Relaxed structures: MoWP2I2

Hydrostatic pressure was applied to MoWP2I2. The atoms and the lattice relaxed at each pressure.

MoWP2I2 (P-6m2), unstable to distortion according to a learned potential, relaxed in PBE+D3(BJ) (GPAW):
{"group": "P-6m2", "cell": {"a": 3.362, "c": 12.221}, "sites": [["I", "2h", "1/3", "2/3", 0.3359], ["Mo", "1b", 0, 0, 0.5], ["P", "2g", 0, 0, 0.1211], ["W", "1c", "1/3", "2/3", 0]]}

MoWP2I2 (P-6m2), at 1 GPa, relaxed in PBE+D3(BJ) (GPAW):
{"group": "P-6m2", "cell": {"a": 3.346, "c": 12.17}, "sites": [["I", "2h", "1/3", "2/3", 0.3352], ["Mo", "1b", 0, 0, 0.5], ["P", "2g", 0, 0, 0.1222], ["W", "1c", "1/3", "2/3", 0]]}

MoWP2I2 (P-6m2), at 2 GPa, relaxed in PBE+D3(BJ) (GPAW):
{"group": "P-6m2", "cell": {"a": 3.331, "c": 12.124}, "sites": [["I", "2h", "1/3", "2/3", 0.3346], ["Mo", "1b", 0, 0, 0.5], ["P", "2g", 0, 0, 0.1232], ["W", "1c", "1/3", "2/3", 0]]}

MoWP2I2 (P-6m2), at 3 GPa, relaxed in PBE+D3(BJ) (GPAW):
{"group": "P-6m2", "cell": {"a": 3.317, "c": 12.084}, "sites": [["I", "2h", "1/3", "2/3", 0.3341], ["Mo", "1b", 0, 0, 0.5], ["P", "2g", 0, 0, 0.1241], ["W", "1c", "1/3", "2/3", 0]]}

MoWP2I2 (P-6m2), at 4 GPa, relaxed in PBE+D3(BJ) (GPAW):
{"group": "P-6m2", "cell": {"a": 3.304, "c": 12.047}, "sites": [["I", "2h", "1/3", "2/3", 0.3336], ["Mo", "1b", 0, 0, 0.5], ["P", "2g", 0, 0, 0.125], ["W", "1c", "1/3", "2/3", 0]]}
